Relaxed structures: Ti3Ir2NiInAl2

One point defect at a time was put into Ti3Ir2NiInAl2: Ti vacancy (site 1 of 2); Al-on-Ir antisite. The perfect cell has 27 atoms. Its lattice was held, and the atoms relaxed.

A neutral Ti vacancy (site 1 of 2) in Ti3Ir2NiInAl2 (Amm2), 27-atom cell, relaxed in r2SCAN:
{"group": "Amm2", "cell": {"a": 9.136, "b": 12.507, "c": 7.229}, "sites": [["Al", "4e", 0.5, 0.1263, 0.7436], ["Al", "8f", 0.1553, 0.1321, 0.7635], ["In", "2b", 0.5, 0, 0.3681], ["In", "4c", 0.1623, 0, 0.3313], ["Ir", "4e", 0.5, 0.1697, 0.1071], ["Ir", "8f", 0.169, 0.1784, 0.1142], ["Ni", "2a", 0, 0, 0.6173], ["Ni", "4c", 0.3108, 0, 0.6431], ["Ti", "4c", 0.3312, 0, 0.003], ["Ti", "4d", 0, 0.1949, 0.4323], ["Ti", "8f", 0.3325, 0.2006, 0.4216]]}

A neutral Ti vacancy (site 1 of 2) in Ti3Ir2NiInAl2 (Amm2), 27-atom cell, relaxed in PBEsol:
{"group": "Amm2", "cell": {"a": 9.036, "b": 12.483, "c": 7.209}, "sites": [["Al", "4e", 0.5, 0.1281, 0.7454], ["Al", "8f", 0.1561, 0.1324, 0.7637], ["In", "2b", 0.5, 0, 0.3648], ["In", "4c", 0.1627, 0, 0.3305], ["Ir", "4e", 0.5, 0.1699, 0.1075], ["Ir", "8f", 0.1686, 0.1783, 0.1144], ["Ni", "2a", 0, 0, 0.6171], ["Ni", "4c", 0.313, 0, 0.6418], ["Ti", "4c", 0.331, 0, 0.0028], ["Ti", "4d", 0, 0.1943, 0.4315], ["Ti", "8f", 0.3323, 0.1993, 0.4226]]}

A neutral Al-on-Ir antisite in Ti3Ir2NiInAl2 (Amm2), 27-atom cell, relaxed in r2SCAN:
27
Lattice="0 6.2533 3.6143 0 -6.2533 3.6143 9.136 0 0" pbc="T T T"
In 4.571 0.018 2.548
In 7.61 0.018 2.548
In 1.523 0.014 2.606
Ti 3.077 -2.454 3.03
Ti 9.105 -2.454 3.03
Ti 6.091 -2.472 3.072
Ti 3.075 2.503 3.117
Ti 6.091 2.48 3.079
Ti 9.106 2.503 3.117
Ti 3.077 6.214 3.602
Ti 9.104 6.214 3.602
Al 1.523 -4.146 4.443
Ir 4.559 -4.11 4.403
Ir 7.622 -4.11 4.403
Ir 1.523 4.117 4.416
Ir 4.575 4.112 4.415
Ir 7.607 4.112 4.415
Ni 3.105 0 4.637
Ni 6.091 0.001 4.635
Ni 9.076 0 4.637
Al 4.575 -1.703 5.421
Al 7.606 -1.703 5.421
Al 1.523 -1.631 5.396
Al 1.523 1.627 5.416
Al 4.573 1.684 5.454
Al 7.608 1.684 5.454
Ti 6.091 -0.009 7.208

A neutral Al-on-Ir antisite in Ti3Ir2NiInAl2 (Amm2), 27-atom cell, relaxed in PBEsol:
27
Lattice="0 6.2414 3.6047 0 -6.2414 3.6047 9.0363 0 0" pbc="T T T"
In 4.522 0.018 2.523
In 7.526 0.018 2.523
In 1.506 0.014 2.588
Ti 3.047 -2.437 3.027
Ti 9.001 -2.437 3.027
Ti 6.024 -2.451 3.066
Ti 3.046 2.488 3.112
Ti 6.024 2.457 3.077
Ti 9.002 2.488 3.112
Ti 3.052 6.201 3.591
Ti 8.997 6.201 3.591
Al 1.506 -4.139 4.43
Ir 4.512 -4.098 4.395
Ir 7.537 -4.098 4.395
Ir 1.506 4.106 4.406
Ir 4.526 4.102 4.406
Ir 7.522 4.102 4.406
Ni 3.083 -0.001 4.618
Ni 6.024 0 4.614
Ni 8.965 -0.001 4.618
Al 4.528 -1.71 5.416
Al 7.52 -1.71 5.416
Al 1.506 -1.632 5.386
Al 1.506 1.627 5.403
Al 4.525 1.691 5.447
Al 7.524 1.691 5.447
Ti 6.024 -0.008 7.181
